Relaxed structures: Nb8Al

The amount of Zr in Nb8Al was varied, by putting it in place of one Nb atom (next to 2 Al and 12 Nb) in cells of 36 and 9 atoms. In each cell the atoms and the lattice relaxed.

Nb8Al (Fmmm), relaxed in PBEsol:
{"group": "Fmmm", "cell": {"a": 4.587, "b": 9.714, "c": 14.012}, "sites": [["Al", "4a", 0, 0, 0], ["Nb", "8h", 0, 0.1723, 0.5], ["Nb", "8i", 0, 0, 0.3386], ["Nb", "16m", 0, 0.1658, 0.1666]]}

Nb8Al (Fmmm), relaxed in HSE06:
{"group": "Fmmm", "cell": {"a": 4.589, "b": 9.808, "c": 14.097}, "sites": [["Al", "4a", 0, 0, 0], ["Nb", "8h", 0, 0.1726, 0.5], ["Nb", "8i", 0, 0, 0.339], ["Nb", "16m", 0, 0.1649, 0.1659]]}

Zr substituting for Nb (next to 2 Al and 12 Nb) in Nb8Al (Fmmm), 3.12% Zr, relaxed in r2SCAN:
{"group": "Imm2", "cell": {"a": 9.294, "b": 9.801, "c": 14.172}, "sites": [["Al", "2a", 0, 0, 0.7493], ["Al", "2b", 0, 0.5, 0.2499], ["Al", "4c", 0.2473, 0.5, 0.7494], ["Nb", "2a", 0, 0, 0.0888], ["Nb", "2a", 0, 0, 0.4115], ["Nb", "2b", 0, 0.5, 0.9105], ["Nb", "4c", 0.2488, 0.5, 0.4105], ["Nb", "4c", 0.2499, 0.5, 0.0885], ["Nb", "4d", 0, 0.1643, 0.9157], ["Nb", "4d", 0, 0.1659, 0.5837], ["Nb", "4d", 0, 0.1716, 0.2505], ["Nb", "4d", 0, 0.3204, 0.7546], ["Nb", "4d", 0, 0.3323, 0.4146], ["Nb", "4d", 0, 0.3348, 0.0832], ["Nb", "8e", 0.2428, 0.1686, 0.0835], ["Nb", "8e", 0.2484, 0.1651, 0.4161], ["Nb", "8e", 0.2494, 0.3279, 0.2496], ["Zr", "2b", 0, 0.5, 0.5917]]}

Zr substituting for Nb (next to 2 Al and 12 Nb) in Nb8Al (Fmmm), 3.12% Zr, relaxed in PBEsol:
{"group": "Imm2", "cell": {"a": 9.206, "b": 9.715, "c": 14.046}, "sites": [["Al", "2a", 0, 0, 0.7495], ["Al", "2b", 0, 0.5, 0.2498], ["Al", "4c", 0.2476, 0.5, 0.7496], ["Nb", "2a", 0, 0, 0.0885], ["Nb", "2a", 0, 0, 0.4114], ["Nb", "2b", 0, 0.5, 0.9111], ["Nb", "4c", 0.2491, 0.5, 0.4108], ["Nb", "4c", 0.25, 0, 0.5882], ["Nb", "4d", 0, 0.1647, 0.9162], ["Nb", "4d", 0, 0.1657, 0.5832], ["Nb", "4d", 0, 0.1717, 0.2502], ["Nb", "4d", 0, 0.3208, 0.7544], ["Nb", "4d", 0, 0.3322, 0.415], ["Nb", "4d", 0, 0.3346, 0.0828], ["Nb", "8e", 0.2443, 0.1686, 0.0833], ["Nb", "8e", 0.2486, 0.1654, 0.4165], ["Nb", "8e", 0.2496, 0.3278, 0.2495], ["Zr", "2b", 0, 0.5, 0.5913]]}

Zr substituting for Nb (next to 2 Al and 12 Nb) in Nb8Al (Fmmm), 3.12% Zr, relaxed in HSE06:
{"group": "Imm2", "cell": {"a": 9.257, "b": 9.77, "c": 14.132}, "sites": [["Al", "2a", 0, 0, 0.7489], ["Al", "2b", 0, 0.5, 0.2502], ["Al", "4c", 0.2465, 0.5, 0.7493], ["Nb", "2a", 0, 0, 0.0888], ["Nb", "2a", 0, 0, 0.4119], ["Nb", "2b", 0, 0.5, 0.9101], ["Nb", "4c", 0.2483, 0.5, 0.4101], ["Nb", "4c", 0.2497, 0.5, 0.0886], ["Nb", "4d", 0, 0.1641, 0.9152], ["Nb", "4d", 0, 0.1665, 0.584], ["Nb", "4d", 0, 0.1715, 0.2508], ["Nb", "4d", 0, 0.319, 0.7552], ["Nb", "4d", 0, 0.3323, 0.4142], ["Nb", "4d", 0, 0.3347, 0.0834], ["Nb", "8e", 0.2404, 0.1691, 0.0835], ["Nb", "8e", 0.2476, 0.165, 0.4159], ["Nb", "8e", 0.2493, 0.3276, 0.2496], ["Zr", "2b", 0, 0.5, 0.5925]]}

Zr substituting for Nb (next to 2 Al and 12 Nb) in Nb8Al (Fmmm), 12.5% Zr, relaxed in r2SCAN:
9
Lattice="4.6864 0 0 -2.3432 -4.9181 0 -2.3432 0 -7.1528" pbc="T T T"
Nb -2.343 -3.182 -7.088
Nb 0 -1.736 -7.088
Nb 0 0 -4.866
Nb 0 -3.283 -4.815
Nb -2.343 -1.635 -4.815
Nb 2.343 -3.19 -2.388
Nb 0 -1.728 -2.388
Zr 2.343 0 -2.282
Al 0 0 -0.034

Zr substituting for Nb (next to 2 Al and 12 Nb) in Nb8Al (Fmmm), 12.5% Zr, relaxed in PBEsol:
9
Lattice="4.6356 0 0 -2.3178 -4.8753 0 -2.3178 0 -7.0864" pbc="T T T"
Nb -2.318 -3.161 -7.03
Nb 0 -1.714 -7.03
Nb 0 -3.25 -4.761
Nb -2.318 -1.625 -4.761
Nb 0 0 -4.818
Nb 2.318 -3.174 -2.369
Nb 0 -1.701 -2.369
Zr 2.318 0 -2.266
Al 0 0 -0.028

Zr substituting for Nb (next to 2 Al and 12 Nb) in Nb8Al (Fmmm), 12.5% Zr, relaxed in HSE06:
9
Lattice="4.6772 0 0 -2.3386 -4.9056 0 -2.3386 0 -7.1328" pbc="T T T"
Nb -2.339 -3.157 -7.062
Nb 0 -1.748 -7.062
Nb 0 0 -4.856
Nb 0 -3.275 -4.807
Nb -2.339 -1.631 -4.807
Nb 2.339 -3.166 -2.382
Nb 0 -1.74 -2.382
Zr 2.339 0 -2.272
Al 0 0 -0.033
